Relaxed structures: W3MoS2Te6

In W3MoS2Te6, one W atom in 6 (site 3 of 3) was replaced by Sc, Nb or Sb. All runs used one cell of 24 atoms, in which the atoms and the lattice relaxed.

W3MoS2Te6 (Pmm2), relaxed in r2SCAN+rVV10:
{"group": "Pmm2", "cell": {"a": 3.439, "b": 13.976, "c": 5.963}, "sites": [["Mo", "1c", 0.5, 0, 0.1444], ["S", "2h", 0.5, 0.1083, 0.8275], ["Te", "2g", 0, 0.1277, 0.3334], ["Te", "2g", 0, 0.3677, 0.6704], ["Te", "2h", 0.5, 0.3691, 0.1685], ["W", "1a", 0, 0, 0.6837], ["W", "1b", 0, 0.5, 0.3382], ["W", "1d", 0.5, 0.5, 0.8342]]}

W3MoS2Te6 (Pmm2), relaxed in rVV10:
{"group": "Pmm2", "cell": {"a": 3.494, "b": 13.996, "c": 6.057}, "sites": [["Mo", "1a", 0, 0, 0.1438], ["S", "2g", 0, 0.1098, 0.8276], ["Te", "2g", 0, 0.3672, 0.168], ["Te", "2h", 0.5, 0.1294, 0.3336], ["Te", "2h", 0.5, 0.3653, 0.6704], ["W", "1b", 0, 0.5, 0.8332], ["W", "1c", 0.5, 0, 0.685], ["W", "1d", 0.5, 0.5, 0.3386]]}

Sc substituting for W (site 3 of 3) in W3MoS2Te6 (Pmm2), 1 in 6, relaxed in r2SCAN+rVV10:
{"group": "Amm2", "cell": {"a": 14.283, "b": 6.887, "c": 11.94}, "sites": [["Mo", "4d", 0, 0.2488, 0.9227], ["S", "8f", 0.106, 0.2497, 0.0809], ["Sc", "2b", 0.5, 0, 0.3369], ["Te", "4c", 0.1243, 0, 0.3286], ["Te", "4c", 0.1253, 0, 0.8272], ["Te", "4c", 0.3576, 0, 0.1671], ["Te", "4c", 0.3885, 0, 0.6707], ["Te", "8f", 0.3587, 0.2474, 0.922], ["W", "2a", 0, 0, 0.1528], ["W", "2a", 0, 0, 0.6525], ["W", "2b", 0.5, 0, 0.8647], ["W", "4e", 0.5, 0.2087, 0.0744]]}

Sc substituting for W (site 3 of 3) in W3MoS2Te6 (Pmm2), 1 in 6, relaxed in rVV10:
{"group": "Amm2", "cell": {"a": 14.303, "b": 6.995, "c": 12.121}, "sites": [["Mo", "4d", 0, 0.2484, 0.9223], ["S", "8f", 0.1074, 0.2496, 0.0802], ["Sc", "2b", 0.5, 0, 0.3376], ["Te", "4c", 0.1259, 0, 0.3279], ["Te", "4c", 0.1272, 0, 0.8262], ["Te", "4c", 0.355, 0, 0.1682], ["Te", "4c", 0.3867, 0, 0.6714], ["Te", "8f", 0.3565, 0.2483, 0.9226], ["W", "2a", 0, 0, 0.1515], ["W", "2a", 0, 0, 0.6511], ["W", "2b", 0.5, 0, 0.8662], ["W", "4e", 0.5, 0.2074, 0.0751]]}

Nb substituting for W (site 3 of 3) in W3MoS2Te6 (Pmm2), 1 in 6, relaxed in r2SCAN+rVV10:
{"group": "Amm2", "cell": {"a": 14.037, "b": 6.898, "c": 11.982}, "sites": [["Mo", "4d", 0, 0.2493, 0.9264], ["Nb", "2b", 0.5, 0, 0.3278], ["S", "8f", 0.1077, 0.2499, 0.0845], ["Te", "4c", 0.1264, 0, 0.3319], ["Te", "4c", 0.1271, 0, 0.831], ["Te", "4c", 0.3603, 0, 0.1652], ["Te", "4c", 0.3772, 0, 0.6664], ["Te", "8f", 0.3666, 0.2492, 0.9184], ["W", "2a", 0, 0, 0.1562], ["W", "2a", 0, 0, 0.656], ["W", "2b", 0.5, 0, 0.8428], ["W", "4e", 0.5, 0.2275, 0.0819]]}

Nb substituting for W (site 3 of 3) in W3MoS2Te6 (Pmm2), 1 in 6, relaxed in rVV10:
{"group": "Amm2", "cell": {"a": 14.064, "b": 7.003, "c": 12.159}, "sites": [["Mo", "4d", 0, 0.249, 0.9261], ["Nb", "2b", 0.5, 0, 0.33], ["S", "8f", 0.1091, 0.2498, 0.0839], ["Te", "4c", 0.1279, 0, 0.3313], ["Te", "4c", 0.1288, 0, 0.8302], ["Te", "4c", 0.3588, 0, 0.166], ["Te", "4c", 0.3764, 0, 0.6675], ["Te", "8f", 0.3634, 0.2498, 0.9188], ["W", "2a", 0, 0, 0.155], ["W", "2a", 0, 0, 0.6548], ["W", "2b", 0.5, 0, 0.8463], ["W", "4e", 0.5, 0.2265, 0.0804]]}

Sb substituting for W (site 3 of 3) in W3MoS2Te6 (Pmm2), 1 in 6, relaxed in r2SCAN+rVV10:
{"group": "Amm2", "cell": {"a": 14.224, "b": 6.945, "c": 12.014}, "sites": [["Mo", "4d", 0, 0.2491, 0.9313], ["S", "8f", 0.1057, 0.2495, 0.5895], ["Sb", "2b", 0.5, 0, 0.2919], ["Te", "4c", 0.1243, 0, 0.337], ["Te", "4c", 0.1256, 0, 0.836], ["Te", "4c", 0.3335, 0, 0.1355], ["Te", "4c", 0.3856, 0, 0.6671], ["Te", "8f", 0.3671, 0.2484, 0.9229], ["W", "2a", 0, 0, 0.1609], ["W", "2a", 0, 0, 0.6611], ["W", "2b", 0.5, 0, 0.852], ["W", "4e", 0.5, 0.1986, 0.0852]]}

Sb substituting for W (site 3 of 3) in W3MoS2Te6 (Pmm2), 1 in 6, relaxed in rVV10:
{"group": "Amm2", "cell": {"a": 14.319, "b": 7.042, "c": 12.219}, "sites": [["Mo", "4d", 0, 0.2486, 0.9315], ["S", "8f", 0.1066, 0.2496, 0.589], ["Sb", "2b", 0.5, 0, 0.2943], ["Te", "4c", 0.1252, 0, 0.3367], ["Te", "4c", 0.1268, 0, 0.835], ["Te", "4c", 0.3306, 0, 0.1362], ["Te", "4c", 0.3861, 0, 0.6687], ["Te", "8f", 0.363, 0.2492, 0.923], ["W", "2a", 0, 0, 0.1599], ["W", "2a", 0, 0, 0.6599], ["W", "2b", 0.5, 0, 0.8567], ["W", "4e", 0.5, 0.1936, 0.0825]]}
